GaAlB3N5 (R3m)

The starting structure is that of BN (F-43m), with 1/5 of the B replaced by Ga and 1/5 of the B replaced by Al in one ordered arrangement.

We optimised the atoms and lattice with plane-wave PBEsol in VASP, keeping the symmetry. For comparison we relaxed it with the machine-learned potential PET-OMat-S.

Computing times, on virtual CPUs of a shared server
Method | k-points | One run
PBEsol (VASP) | 10×10×10 | 3 min on 1 CPU
MS2 (VASP) | 10×10×10 | 3.5 min on 4 CPUs
PET-OMat-S | n/a | under 1 s on 1 CPU
One run is the wall time to compute the 10-atom cell from scratch, at fixed geometry with those k-points, plus any analysis of its bands, orbitals and charges, which differs between methods.

The crystal is trigonal (R3m). Its primitive cell in POSCAR format:
GaAlB3N5
1.0
-2.8004 0 0
1.4002 -2.4252 0
1.4002 0.8084 11.5247
B N Al Ga
3 5 1 1
Direct
0.0021 0.0011 0.0032
0.2166 0.6083 0.8249
0.7878 0.3939 0.1816
0.3054 0.6527 0.958
0.5202 0.2601 0.7803
0.7004 0.8502 0.5506
0.8748 0.4374 0.3122
0.0907 0.0453 0.136
0.4112 0.2056 0.6168
0.5909 0.7955 0.3864

Al has 4 N at 1.79 to 1.88 Å; Ga has 4 N at 1.83 to 1.89 Å; B has 4 N at 1.50 to 1.70 Å.

Property | Method and value
Formation energy (eV/atom) | PBEsol gives −0.885, PET-OMat-S gives −0.778
Bulk modulus (GPa) | PET-OMat-S gives 255

At 0 K, PBEsol finds no imaginary vibration at the zone centre.